Relaxed structures: TaNbSe2Te2

Sheets with different numbers of (100) layers were taken from layered TaNbSe2Te2, stacked as in the bulk. Indices refer to the conventional cell of the ordered crystal (Cm). Each sheet stands free in vacuum, and its atoms and in-plane lattice relaxed.

A sheet of TaNbSe2Te2 (Cm), 1 layer, relaxed in PBE+D3(BJ) (VASP):
6
Lattice="6.137 0 0 0 3.4742 0 0 0 16.8744" pbc="T T F"
Te 1.476 1.737 6.475
Se 4.539 0 6.894
Nb 0.499 0 8.475
Ta 3.434 1.737 8.451
Se 1.463 1.737 10.116
Te 4.559 0 10.378

A sheet of TaNbSe2Te2 (Cm), 2 layers, relaxed in PBE+D3(BJ) (VASP):
12
Lattice="6.1185 0 0 0 3.4736 0 0 0 23.4465" pbc="T T F"
Te 1.473 1.737 6.449
Se 4.522 0 6.859
Ta 3.431 1.737 8.429
Nb 0.493 0 8.45
Se 1.455 1.737 10.075
Te 4.537 0 10.351
Te 0.9 0 13.086
Se 3.943 1.737 13.495
Ta 2.852 0 15.056
Nb 6.043 1.737 15.059
Se 0.884 0 16.719
Te 3.979 1.737 16.983
